Relaxed structures: GaS

Shear strain was applied to GaS between [1-100] and [0001]. The strain is the decrease of the right angle between them, in hundredths of a radian. Only the atoms relaxed in the strained cells.

GaS (R-3m), +1.12% shear strain between [1-100] and [0001], relaxed in r2SCAN+D3(BJ) (VASP):
{"group": "C2/m", "cell": {"a": 6.211, "b": 3.586, "c": 7.975, "beta": 104.4}, "sites": [["Ga", "4i", 0.0512, 0, 0.1573], ["S", "4i", 0.238, 0, 0.7047]]}

GaS (R-3m), +1.12% shear strain between [1-100] and [0001], relaxed in rev-vdW-DF2 (Quantum ESPRESSO):
{"group": "C2/m", "cell": {"a": 6.265, "b": 3.617, "c": 7.991, "beta": 104.51}, "sites": [["Ga", "4i", 0.0511, 0, 0.1579], ["S", "4i", 0.2374, 0, 0.702]]}

GaS (R-3m), +1.12% shear strain between [1-100] and [0001], relaxed in LDA (GPAW):
{"group": "C2/m", "cell": {"a": 6.176, "b": 3.565, "c": 7.83, "beta": 104.6}, "sites": [["Ga", "4i", 0.0515, 0, 0.1593], ["S", "4i", 0.2359, 0, 0.6972]]}

GaS (R-3m), +2.25% shear strain between [1-100] and [0001], relaxed in r2SCAN+D3(BJ) (VASP):
{"group": "C2/m", "cell": {"a": 6.211, "b": 3.586, "c": 7.953, "beta": 103.8}, "sites": [["Ga", "4i", 0.0493, 0, 0.1573], ["S", "4i", 0.2418, 0, 0.7047]]}

GaS (R-3m), +2.25% shear strain between [1-100] and [0001], relaxed in rev-vdW-DF2 (Quantum ESPRESSO):
{"group": "C2/m", "cell": {"a": 6.266, "b": 3.617, "c": 7.969, "beta": 103.9}, "sites": [["Ga", "4i", 0.0493, 0, 0.1579], ["S", "4i", 0.2411, 0, 0.702]]}

GaS (R-3m), +2.25% shear strain between [1-100] and [0001], relaxed in LDA (GPAW):
{"group": "C2/m", "cell": {"a": 6.176, "b": 3.565, "c": 7.808, "beta": 103.99}, "sites": [["Ga", "4i", 0.0499, 0, 0.1593], ["S", "4i", 0.2394, 0, 0.6972]]}

GaS (R-3m), +3.38% shear strain between [1-100] and [0001], relaxed in r2SCAN+D3(BJ) (VASP):
{"group": "C2/m", "cell": {"a": 6.211, "b": 3.586, "c": 7.931, "beta": 103.19}, "sites": [["Ga", "4i", 0.0474, 0, 0.1573], ["S", "4i", 0.2456, 0, 0.7047]]}

GaS (R-3m), +3.38% shear strain between [1-100] and [0001], relaxed in rev-vdW-DF2 (Quantum ESPRESSO):
{"group": "C2/m", "cell": {"a": 6.266, "b": 3.617, "c": 7.946, "beta": 103.29}, "sites": [["Ga", "4i", 0.0475, 0, 0.1579], ["S", "4i", 0.2448, 0, 0.702]]}

GaS (R-3m), +3.38% shear strain between [1-100] and [0001], relaxed in LDA (GPAW):
{"group": "C2/m", "cell": {"a": 6.176, "b": 3.565, "c": 7.786, "beta": 103.39}, "sites": [["Ga", "4i", 0.0482, 0, 0.1592], ["S", "4i", 0.2431, 0, 0.6972]]}
